Relaxed structures: IrNiSi2

The amount of Pt in IrNiSi2 was varied, by putting it in place of one Ni atom in cells of 32 and 16 atoms. In each cell the atoms and the lattice relaxed.

Pt substituting for Ni in IrNiSi2 (Pmn21), 12.5% Pt, relaxed in PBE (VASP):
32
Lattice="0 5.2963 5.949 0 -5.3021 5.954 6.9544 -5.2992 0.0025" pbc="T T T"
Si 3.47 -3.003 0.419
Ni 1.745 -1.343 1.177
Ir 5.133 -3.994 1.787
Si 0 -0.388 2.43
Si 5.21 -2.245 3.414
Si 1.735 -2.298 3.461
Ni 3.464 -3.954 4.148
Pt 0 1.319 4.162
Ir 3.473 -6.59 4.781
Ir 0 -1.379 4.793
Ir 3.481 -1.291 4.778
Ir 0 4.028 4.797
Si 5.172 -4.957 5.506
Si 1.738 -4.936 5.463
Si 1.782 0.343 5.504
Si 5.216 0.363 5.461
Si 3.484 -3.006 6.37
Si 0 -3.041 6.477
Si 0 2.31 6.527
Ni 5.227 -6.644 7.143
Ni 1.727 -1.344 7.14
Ni 5.209 -1.346 7.129
Ir 1.822 -3.997 7.739
Ir 5.14 -4.001 7.773
Ir 1.814 1.298 7.77
Si 0 -0.312 8.432
Si 3.47 -5.697 8.453
Si 3.484 -0.397 8.451
Si 5.219 -2.301 9.412
Si 1.744 -2.248 9.365
Ni 3.49 -3.957 10.1
Ni 0 1.323 10.116

Pt substituting for Ni in IrNiSi2 (Pmn21), 25% Pt, relaxed in PBE (VASP):
16
Lattice="-3.4918 5.322 -0.0028 -3.4918 -5.322 0.0028 3.4918 -0.0031 5.9775" pbc="T T T"
Si -3.492 -3.05 0.487
Si -3.492 2.348 0.503
Ni -5.218 -1.349 1.194
Ni -1.765 -1.349 1.194
Ir -1.709 -4.009 1.801
Ir -1.783 1.313 1.798
Si 0 -0.395 2.442
Si -3.492 -0.36 2.515
Si -1.727 -2.265 3.438
Si -1.765 3.057 3.436
Ni -3.492 1.337 4.182
Pt 0 1.333 4.162
Ir 0 -1.375 4.809
Ir 0 4.057 4.808
Si -1.773 0.341 5.526
Si 1.773 0.341 5.526
